Monoclinic Cs4MgCdSn2 from first principles

Cs4MgCdSn2 was built from Cs4MgCdPb2 (C2/m) by replacing Pb by Sn.

We optimised the atoms and lattice with plane-wave r2SCAN in VASP, keeping the symmetry. We then ran the hybrid HSE06 (VASP) on the result. For comparison we relaxed it with PBEsol (VASP) and the machine-learned potential PET-MAD-S 1.6+D3(BJ).

Computing times, on virtual CPUs of a shared Intel Xeon server
Method | k-points | One run
r2SCAN (VASP) | 4×4×4 | not given
r2SCAN (GPAW) | 4×4×4 | 8.3 min on 8 CPUs
PBEsol (VASP) | 4×4×4 | not given
r2SCAN+rVV10 (VASP) | 4×4×4 | not given
PBEsol0 (VASP) | 2×2×2 | not given
HSE06 (VASP) | 2×2×2 | not given
PET-MAD-S 1.6+D3(BJ) | n/a | under 1 s on 1 CPU
One run is the wall time to compute the 8-atom cell from scratch, at fixed geometry with those k-points, plus any analysis of its bands, orbitals and charges, which differs between methods.

data_Cs4MgCdSn2
_symmetry_space_group_name_H-M 'C2/m'
_symmetry_Int_Tables_number 12
_cell_length_a 9.026
_cell_length_b 12.136
_cell_length_c 6.904
_cell_angle_alpha 90
_cell_angle_beta 90.05
_cell_angle_gamma 90
loop_
_atom_site_label
_atom_site_fract_x
_atom_site_fract_y
_atom_site_fract_z
Mg1 0 0 0
Cd1 0 0 0.5
Cs1 0.359 0.1679 0.2527
Sn1 0.2414 0 0.7507

Band gap (eV): r2SCAN gives 0.46, HSE06 gives 0.69, PBEsol gives 0.23
Formation energy (eV/atom): r2SCAN gives −0.279, PBEsol gives −0.207, PET-MAD-S 1.6+D3(BJ) gives −0.261
Volume per atom (Å³): r2SCAN gives 47.26, PBEsol gives 44.64, PET-MAD-S 1.6+D3(BJ) gives 45.84
Bulk modulus (GPa): r2SCAN gives 12, PBEsol gives 12, PET-MAD-S 1.6+D3(BJ) gives 11
Harmonic-mean electron mass (m_e): r2SCAN gives 0.485
Shear modulus (GPa): r2SCAN gives 5, PBEsol gives 5, PET-MAD-S 1.6+D3(BJ) gives 5

In r2SCAN the gap is direct; the valence edge is mainly Sn p. The hybrid PBEsol0 in the program VASP disagrees on the band gap, giving 1.30 eV.

At 0 K, PBEsol finds no imaginary vibration at the zone centre.